Computed properties of Ge5Si2C3 (R3m)

The starting structure is that of C (Fd-3m), with 1/2 of the C replaced by Ge and 1/5 of the C replaced by Si in one ordered arrangement.

We optimised the atoms and lattice with plane-wave PBE, keeping the symmetry. For comparison we relaxed it with the machine-learned potential PET-OMat-S.

Computing times, on virtual CPUs of a shared Intel Xeon (Granite Rapids) server
Method | k-points | One run
PBE | 10×10×10 | 4.1 min on 1 CPU
r2SCAN | 10×10×10 | 5 min on 1 CPU
PET-OMat-S | n/a | under 1 s on 1 CPU
One run is the wall time to compute the 10-atom cell from scratch, at fixed geometry with those k-points, plus any analysis of its bands, orbitals and charges, which differs between methods.

The density of states is a broadened average over interpolated bands, and can be 20% or more from the value at the Fermi level itself. The formation energy's elemental references include diamond-cubic C. The k-mesh alone can make changes of about 3% in the density of states, so its trend here is hardly resolved.

The crystal is trigonal (R3m). Its primitive cell in POSCAR format:
Ge5Si2C3
1.0
0 1.7348 -3.0047
0 3.4695 0
14.8852 -1.7348 -1.0016
C Si Ge
3 2 5
Direct
0.2421 0.5158 0.2736
0.8498 0.3003 0.4505
0.4042 0.1916 0.7875
0.8075 0.385 0.5775
0.0591 0.8817 0.8226
0.0055 0.989 0.9835
0.6451 0.7097 0.0646
0.5897 0.8207 0.231
0.1974 0.6053 0.4079
0.4496 0.1008 0.6512

Formation energy (eV/atom): PBE gives 0.490, PET-OMat-S gives 0.469
Volume per atom (Å³): PBE gives 15.52, PET-OMat-S gives 15.42
Bulk modulus (GPa): PET-OMat-S gives 101
Density of states at E_F (states/eV per atom): PBE gives 0.18
Highest phonon at Γ (cm⁻¹): PBE gives 736, PET-OMat-S gives 728

It has no band gap in PBE.

At 0 K, PBE finds no imaginary vibration at the zone centre, though PET-OMat-S finds it unstable, with imaginary vibration in a supercell of 40 atoms (down to 109i cm⁻¹). In PBE it is unstable against its elements.